Relaxed structures: Mn2Fe3Co2

Films of Mn2Fe3Co2 with (110) faces were cut to different thicknesses. Each has the bulk's composition, and bare surfaces. Indices refer to the conventional cell of the ordered crystal (C2/m). The in-plane lattice was held at the bulk's, and all atoms relaxed.

Mn2Fe3Co2 (C2/m), spin-polarized, relaxed in PBEsol:
{"group": "C2/m", "cell": {"a": 16.122, "b": 3.901, "c": 2.409, "beta": 96.2}, "sites": [["Co", "4i", 0.0718, 0.5, 0.2232], ["Fe", "2c", 0, 0, 0.5], ["Fe", "4i", 0.1424, 0, 0.9294], ["Mn", "4i", 0.2168, 0.5, 0.6562]]}

The (110) surface of Mn2Fe3Co2 (C2/m), 3.8 Å film, spin-polarized, relaxed in r2SCAN:
7
Lattice="2.5281 -0.0673 0 -1.1446 8.67 0 0 0 16.2466" pbc="T T F"
Co 0.187 0.469 6.669
Mn 1.292 2.774 7.05
Fe 1.569 5.424 7.494
Fe 0.145 7.669 8.123
Fe -0.134 1.244 8.752
Mn 0.143 3.894 9.197
Co 1.248 6.199 9.578

The (110) surface of Mn2Fe3Co2 (C2/m), 3.8 Å film, spin-polarized, relaxed in PBEsol:
7
Lattice="2.4089 0.0002 0 -0.8705 8.2471 0 0 0 16.2466" pbc="T T F"
Co 0.038 0.807 6.911
Mn 0.951 2.966 7.213
Fe -0.343 5.159 7.233
Fe 0.334 7.325 8.123
Fe 1.881 1.244 9.013
Mn 0.588 3.437 9.034
Co 1.5 5.596 9.335

The (110) surface of Mn2Fe3Co2 (C2/m), 7.6 Å film, spin-polarized, relaxed in r2SCAN:
14
Lattice="2.5281 -0.0673 0 -1.1446 8.67 0 0 0 20.0372" pbc="T T F"
Co 0.264 0.505 6.577
Mn 1.278 2.799 6.843
Fe 1.677 5.405 7.548
Fe 0.147 7.626 8.072
Fe 2.194 1.185 8.636
Mn 0.249 3.732 9.113
Co 1.009 6.047 9.725
Co -0.693 8.324 10.312
Mn 1.211 1.97 10.924
Fe 1.795 4.45 11.401
Fe 0.169 6.746 11.965
Fe 2.311 0.229 12.489
Mn 0.183 2.903 13.194
Co 1.197 5.197 13.46

The (110) surface of Mn2Fe3Co2 (C2/m), 7.6 Å film, spin-polarized, relaxed in PBEsol:
14
Lattice="2.4089 0.0002 0 -0.8705 8.2471 0 0 0 20.0372" pbc="T T F"
Co 0.3 0.704 6.615
Mn 1.072 2.914 7.094
Fe -0.455 5.1 7.598
Fe 0.386 7.296 8.044
Fe 1.988 1.273 8.679
Mn 0.347 3.482 9.21
Co 1.129 5.765 9.752
Co -0.462 7.962 10.286
Mn 1.191 1.998 10.828
Fe 1.959 4.207 11.358
Fe 0.282 6.431 11.993
Fe 1.994 0.38 12.439
Mn 0.466 2.566 12.944
Co 1.238 4.776 13.423

The (110) surface of Mn2Fe3Co2 (C2/m), 11.4 Å film, spin-polarized, relaxed in r2SCAN:
21
Lattice="2.5281 -0.0673 0 -1.1446 8.67 0 0 0 23.8279" pbc="T T F"
Co 0.319 0.46 6.492
Mn 1.278 2.787 6.798
Fe 1.665 5.394 7.484
Fe 0.162 7.598 8.014
Fe 2.251 1.156 8.545
Mn 0.224 3.738 9.054
Co 1.006 6.028 9.69
Co -0.674 8.296 10.246
Mn 1.242 1.948 10.775
Fe 1.754 4.424 11.371
Fe 0.171 6.702 11.914
Fe 2.261 0.244 12.456
Mn 0.245 2.787 13.053
Co 1.016 5.109 13.581
Co -0.664 7.377 14.138
Mn 1.263 0.996 14.774
Fe 1.764 3.511 15.283
Fe 0.18 5.806 15.814
Fe 1.205 7.943 16.344
Mn 0.209 1.947 17.03
Co 1.168 4.275 17.336

The (110) surface of Mn2Fe3Co2 (C2/m), 11.4 Å film, spin-polarized, relaxed in PBEsol:
21
Lattice="2.4089 0.0002 0 -0.8705 8.2471 0 0 0 23.8279" pbc="T T F"
Co 0.278 0.723 6.613
Mn 1.063 2.907 7.141
Fe -0.446 5.086 7.587
Fe 0.396 7.296 8.021
Fe 1.968 1.279 8.687
Mn 0.334 3.488 9.231
Co 1.15 5.758 9.722
Co -0.427 7.963 10.256
Mn 1.192 1.996 10.854
Fe 1.93 4.203 11.393
Fe 0.334 6.402 11.914
Fe 2.017 0.355 12.435
Mn 0.347 2.562 12.974
Co 1.095 4.841 13.572
Co -0.482 7.046 14.106
Mn 1.204 1.069 14.597
Fe 1.979 3.279 15.141
Fe 0.272 5.509 15.807
Fe 1.113 7.719 16.241
Mn 0.475 1.65 16.687
Co 1.261 3.835 17.215
